Crystal record: BaAlCuAs2 (I-4m2)

This crystal was modelled from BaMgCuAs2 (I-4m2) by replacing Mg by Al.

Method
The geometry is from r2SCAN (our DFT code, 500 eV cutoff) under symmetry constraints. Values from the hybrid HSE06 (our DFT code), PBEsol (our DFT code) and r2SCAN+SOC (our DFT code) follow a separate relaxation.

Computing times, on virtual CPUs of a shared AMD EPYC server
Method | k-points | One run
r2SCAN (our DFT code) | 9×9×9 | 66 s on 1 CPU
PBEsol (our DFT code) | 9×9×9 | 44 s on 1 CPU
r2SCAN+SOC (our DFT code) | 9×9×9 | 4.2 min on 2 CPUs
OFR2 (VASP) | 9×9×9 | not given
HSE06 (our DFT code) | 7×7×7 | 97 s on 4 CPUs
One run is the wall time to compute the 5-atom cell from scratch, at fixed geometry with those k-points, plus any analysis of its bands, orbitals and charges, which differs between methods.

The density of states is a broadened average over interpolated bands, and can be 20% or more from the value at the Fermi level itself. A review of the runs doubts the band gap from r2SCAN+SOC (our DFT code), as a threshold in the analysis may have set a very small gap to zero, or decided whether a gap counts as direct.

Properties
Property | r2SCAN | HSE06 | PBEsol | r2SCAN+SOC
Band gap (eV) | 0.09 | 0.48 | 0.00 | 0.00
Formation energy (eV/atom) | −0.826 | −0.825 | −0.694 | −0.826
Volume per atom (Å³) | 22.11 | 22.21 | 21.33 | 22.12
Bulk modulus (GPa) | n/a | 60 | 63 | n/a
Density of states at E_F (states/eV per atom) | n/a | n/a | 0.12 | 0.04
Shear modulus (GPa) | n/a | 30 | 31 | n/a
Debye temperature from elasticity (K) | n/a | 274 | 273 | n/a
Highest phonon at Γ (cm⁻¹) | n/a | 347 | 341 | n/a

Stability
At 0 K, PBEsol finds no imaginary vibration in a supercell of 135 atoms.

Structure
The crystal is tetragonal (I-4m2). Its primitive cell in POSCAR format:
BaAlCuAs2
1.0
0 -4.017 0
-4.017 0 0
2.0085 -2.0085 -6.8521
Al Cu As Ba
1 1 2 1
Direct
0.25 0.25 0.5
0.75 0.75 0.5
0.3607 0.6393 0.2787
0.6393 0.3607 0.7213
0 0 0